Relaxed structures: YNiO3

Films of YNiO3 with (100) faces were cut to different thicknesses. Each has the bulk's composition, and bare surfaces. The in-plane lattice was held at the bulk's, and all atoms relaxed.

YNiO3 (Pnma), spin-polarized, relaxed in r2SCAN+rVV10:
{"group": "Pnma", "cell": {"a": 5.473, "b": 7.378, "c": 5.152}, "sites": [["Ni", "4a", 0, 0, 0], ["O", "4c", 0.0261, 0.75, 0.0969], ["O", "8d", 0.1978, 0.549, 0.6959], ["Y", "4c", 0.0721, 0.25, 0.4813]]}

The (100) surface of YNiO3 (Pnma), 5.5 Å film, spin-polarized, relaxed in r2SCAN:
20
Lattice="7.3958 0 0 0 5.1677 0 0 0 17.9197" pbc="T T F"
O 3.851 3.542 6.675
O 7.243 3.542 6.675
Y 1.849 2.737 7.357
O 5.547 0.435 7.604
O 1.849 4.84 7.745
Ni 3.751 5.071 7.672
Ni 7.343 5.071 7.672
Y 5.547 2.715 7.867
O 0.311 1.528 8.545
O 3.387 1.528 8.545
O 4.009 4.111 9.375
O 7.085 4.111 9.375
Y 1.849 0.131 10.053
O 5.547 2.256 10.175
Ni 0.053 2.487 10.248
Ni 3.645 2.487 10.248
O 1.849 3.019 10.316
Y 5.547 0.153 10.562
O 0.153 0.958 11.245
O 3.545 0.958 11.245

The (100) surface of YNiO3 (Pnma), 5.5 Å film, spin-polarized, relaxed in PBEsol:
20
Lattice="7.3217 0 0 0 5.1282 0 0 0 17.9197" pbc="T T F"
O 3.812 3.526 6.654
O 7.171 3.526 6.654
Y 1.83 2.691 7.269
O 5.491 0.453 7.504
Ni 3.72 5.035 7.67
Ni 7.262 5.035 7.67
O 1.83 4.744 7.812
Y 5.491 2.689 7.864
O 0.316 1.535 8.506
O 3.344 1.535 8.506
O 3.977 4.099 9.414
O 7.005 4.099 9.414
Y 1.83 0.125 10.056
O 5.491 2.18 10.108
Ni 0.059 2.471 10.249
Ni 3.601 2.471 10.249
O 1.83 3.017 10.415
Y 5.491 0.127 10.651
O 0.151 0.962 11.265
O 3.51 0.962 11.265

The (100) surface of YNiO3 (Pnma), 5.5 Å film, spin-polarized, relaxed in r2SCAN+rVV10:
20
Lattice="7.3784 0 0 0 5.1526 0 0 0 17.9197" pbc="T T F"
O 3.843 3.529 6.674
O 7.225 3.529 6.674
Y 1.845 2.725 7.363
O 5.534 0.431 7.616
O 1.845 4.834 7.736
Ni 3.742 5.057 7.669
Ni 7.326 5.057 7.669
Y 5.534 2.709 7.875
O 0.307 1.523 8.551
O 3.382 1.523 8.551
O 3.996 4.099 9.369
O 7.071 4.099 9.369
Y 1.845 0.133 10.045
O 5.534 2.258 10.184
Ni 0.053 2.48 10.25
Ni 3.637 2.48 10.25
O 1.845 3.007 10.304
Y 5.534 0.149 10.557
O 0.153 0.952 11.246
O 3.536 0.952 11.246

The (100) surface of YNiO3 (Pnma), 8.2 Å film, spin-polarized, relaxed in r2SCAN:
30
Lattice="7.3958 0 0 0 5.1677 0 0 0 20.6653" pbc="T T F"
O 3.869 3.478 6.679
O 7.224 3.478 6.679
Y 1.849 2.667 7.291
O 5.547 0.434 7.393
O 1.849 4.8 7.637
Ni 3.78 5.041 7.626
Ni 7.314 5.041 7.626
Y 5.547 2.624 7.907
O 0.334 1.498 8.592
O 3.364 1.498 8.592
O 4.057 4.126 9.331
O 7.037 4.126 9.331
Y 1.849 0.132 9.891
O 5.547 2.074 10.244
Ni 0 2.584 10.333
Ni 3.698 2.584 10.333
O 1.849 3.094 10.421
Y 5.547 5.036 10.774
O 0.359 1.041 11.334
O 3.339 1.041 11.334
O 4.032 3.669 12.073
O 7.062 3.669 12.073
Y 1.849 2.544 12.758
Ni 0.082 0.126 13.039
Ni 3.616 0.126 13.039
O 5.547 0.367 13.028
O 1.849 4.734 13.272
Y 5.547 2.5 13.374
O 0.171 1.69 13.986
O 3.526 1.69 13.986

The (100) surface of YNiO3 (Pnma), 8.2 Å film, spin-polarized, relaxed in PBEsol (doubtful):
30
Lattice="7.3217 0 0 0 5.1282 0 0 0 20.6653" pbc="T T F"
O 3.824 3.601 6.681
O 7.158 3.601 6.681
Y 1.83 2.781 7.31
O 5.491 0.583 7.36
Ni 3.762 0.028 7.631
Ni 7.22 0.028 7.631
O 1.83 4.911 7.64
Y 5.491 2.76 7.923
O 0.342 1.625 8.646
O 3.319 1.625 8.646
O 3.999 4.147 9.313
O 6.984 4.147 9.313
Y 1.83 0.153 9.881
O 5.491 2.05 10.211
Ni 0 2.564 10.333
Ni 3.661 2.564 10.333
O 1.83 3.078 10.454
Y 5.491 4.975 10.784
O 0.338 0.982 11.352
O 3.323 0.982 11.352
O 4.003 3.503 12.019
O 6.98 3.503 12.019
Y 1.83 2.368 12.742
O 5.491 0.217 13.025
Ni 0.102 5.1 13.034
Ni 3.559 5.1 13.034
O 1.83 4.545 13.305
Y 5.491 2.347 13.356
O 0.164 1.527 13.985
O 3.497 1.527 13.985

The (100) surface of YNiO3 (Pnma), 8.2 Å film, spin-polarized, relaxed in r2SCAN+rVV10:
30
Lattice="7.3784 0 0 0 5.1526 0 0 0 20.6653" pbc="T T F"
O 3.86 3.467 6.682
O 7.207 3.467 6.682
Y 1.845 2.656 7.298
O 5.534 0.433 7.402
O 1.845 4.795 7.636
Ni 3.771 5.029 7.628
Ni 7.297 5.029 7.628
Y 5.534 2.621 7.916
O 0.33 1.497 8.601
O 3.359 1.497 8.601
O 4.045 4.117 9.331
O 7.023 4.117 9.331
Y 1.845 0.131 9.892
O 5.534 2.072 10.251
Ni 0 2.576 10.333
Ni 3.689 2.576 10.333
O 1.845 3.081 10.414
Y 5.534 5.021 10.773
O 0.356 1.036 11.334
O 3.333 1.036 11.334
O 4.019 3.656 12.064
O 7.048 3.656 12.064
Y 1.845 2.532 12.75
Ni 0.081 0.124 13.037
Ni 3.608 0.124 13.037
O 5.534 0.358 13.029
O 1.845 4.719 13.263
Y 5.534 2.497 13.367
O 0.171 1.686 13.983
O 3.518 1.686 13.983

The (100) surface of YNiO3 (Pnma), 11.0 Å film, spin-polarized, relaxed in r2SCAN:
40
Lattice="7.3958 0 0 0 5.1677 0 0 0 23.4108" pbc="T T F"
O 3.856 3.512 6.681
O 7.238 3.512 6.681
Y 1.849 2.708 7.322
O 5.547 0.465 7.372
Ni 3.782 5.075 7.635
Ni 7.312 5.075 7.635
O 1.849 4.844 7.65
Y 5.547 2.662 7.877
O 0.337 1.526 8.615
O 3.361 1.526 8.615
O 4.063 4.16 9.332
O 7.031 4.16 9.332
Y 1.849 0.146 9.908
O 5.547 2.071 10.149
Ni 3.718 2.578 10.31
Ni 7.376 2.578 10.31
O 1.849 3.086 10.37
Y 5.547 5.089 10.784
O 0.357 1.036 11.39
O 3.341 1.036 11.39
O 4.055 3.62 12.021
O 7.039 3.62 12.021
Y 1.849 2.506 12.627
O 5.547 0.502 13.041
Ni 0.02 5.162 13.101
Ni 3.678 5.162 13.101
O 1.849 4.655 13.261
Y 5.547 2.73 13.503
O 0.365 1.576 14.079
O 3.333 1.576 14.079
O 4.035 4.11 14.796
O 7.059 4.11 14.796
Y 1.849 0.078 15.534
O 5.547 2.26 15.76
Ni 0.084 2.491 15.776
Ni 3.614 2.491 15.776
O 1.849 3.049 16.039
Y 5.547 0.124 16.089
O 0.158 0.928 16.73
O 3.54 0.928 16.73

The (100) surface of YNiO3 (Pnma), 11.0 Å film, spin-polarized, relaxed in PBEsol (doubtful):
40
Lattice="7.3217 0 0 0 5.1282 0 0 0 23.4108" pbc="T T F"
O 3.813 3.54 6.688
O 7.17 3.54 6.688
O 5.491 0.519 7.351
Y 1.83 2.731 7.357
Ni 3.763 5.1 7.639
Ni 7.22 5.1 7.639
O 1.83 4.867 7.655
Y 5.491 2.705 7.889
O 0.339 1.551 8.666
O 3.322 1.551 8.666
O 4.003 4.097 9.317
O 6.98 4.097 9.317
Y 1.83 0.119 9.898
O 5.491 2.001 10.129
Ni 3.703 2.518 10.339
Ni 7.28 2.518 10.339
O 1.83 3.019 10.393
Y 5.491 4.99 10.796
O 0.36 0.922 11.44
O 3.301 0.922 11.44
O 4.021 3.486 11.971
O 6.962 3.486 11.971
Y 1.83 2.426 12.615
O 5.491 0.455 13.018
Ni 0.042 5.083 13.072
Ni 3.619 5.083 13.072
O 1.83 4.565 13.282
Y 5.491 2.683 13.512
O 0.342 1.533 14.094
O 3.319 1.533 14.094
O 4 4.115 14.745
O 6.983 4.115 14.745
Y 1.83 0.141 15.521
O 5.491 2.303 15.756
Ni 0.102 2.536 15.772
Ni 3.559 2.536 15.772
Y 5.491 0.167 16.054
O 1.83 3.083 16.06
O 0.152 0.976 16.723
O 3.509 0.976 16.723

The (100) surface of YNiO3 (Pnma), 11.0 Å film, spin-polarized, relaxed in r2SCAN+rVV10:
40
Lattice="7.3784 0 0 0 5.1526 0 0 0 23.4108" pbc="T T F"
O 3.846 3.5 6.688
O 7.222 3.5 6.688
Y 1.845 2.697 7.333
O 5.534 0.464 7.383
Ni 3.772 5.062 7.641
Ni 7.295 5.062 7.641
O 1.845 4.838 7.654
Y 5.534 2.657 7.89
O 0.333 1.523 8.627
O 3.356 1.523 8.627
O 4.05 4.15 9.336
O 7.017 4.15 9.336
Y 1.845 0.144 9.914
O 5.534 2.067 10.16
Ni 3.709 2.569 10.314
Ni 7.359 2.569 10.314
O 1.845 3.071 10.368
Y 5.534 5.073 10.786
O 0.354 1.029 11.394
O 3.335 1.029 11.394
O 4.043 3.605 12.017
O 7.025 3.605 12.017
Y 1.845 2.497 12.625
O 5.534 0.495 13.043
Ni 0.019 5.145 13.097
Ni 3.67 5.145 13.097
O 1.845 4.644 13.251
Y 5.534 2.72 13.497
O 0.361 1.574 14.075
O 3.328 1.574 14.075
O 4.022 4.099 14.783
O 7.046 4.099 14.783
Y 1.845 0.081 15.521
O 5.534 2.262 15.757
Ni 0.083 2.485 15.77
Ni 3.606 2.485 15.77
O 1.845 3.04 16.028
Y 5.534 0.12 16.078
O 0.157 0.924 16.723
O 3.532 0.924 16.723
